Relaxed structures: HfSe2

In HfSe2, a fraction x of the Hf atoms was replaced by Ti. Every composition used one cell of 12 atoms with 4 of these sites, and the atoms and the lattice relaxed.

Hf3TiSe8 (P-3m1), relaxed in rev-vdW-DF2 (VASP):
{"group": "P-3m1", "cell": {"a": 7.372, "c": 6.115}, "sites": [["Hf", "3e", 0, 0.5, 0], ["Se", "2d", "1/3", "2/3", 0.7373], ["Se", "6i", 0.1621, 0.3242, 0.2554], ["Ti", "1a", 0, 0, 0]]}

HfTiSe4 (P2/m), relaxed in r2SCAN+D3(BJ) (VASP):
{"group": "P2/m", "cell": {"a": 6.103, "b": 3.651, "c": 6.323, "beta": 90.03}, "sites": [["Hf", "1f", 0, 0.5, 0.5], ["Se", "2m", 0.2549, 0, 0.3246], ["Se", "2n", 0.2481, 0.5, 0.8424], ["Ti", "1a", 0, 0, 0]]}

HfTiSe4 (P2/m), relaxed in rev-vdW-DF2 (VASP):
{"group": "P2/m", "cell": {"a": 6.065, "b": 3.631, "c": 6.291, "beta": 90.05}, "sites": [["Hf", "1f", 0, 0.5, 0.5], ["Se", "2m", 0.262, 0, 0.3243], ["Se", "2n", 0.2544, 0.5, 0.8428], ["Ti", "1a", 0, 0, 0]]}

HfTi3Se8 (P-3m1), relaxed in rev-vdW-DF2 (VASP):
{"group": "P-3m1", "cell": {"a": 7.153, "c": 6.015}, "sites": [["Hf", "1a", 0, 0, 0], ["Se", "2d", "1/3", "2/3", 0.7471], ["Se", "6i", 0.1714, 0.3428, 0.2609], ["Ti", "3e", 0, 0.5, 0]]}
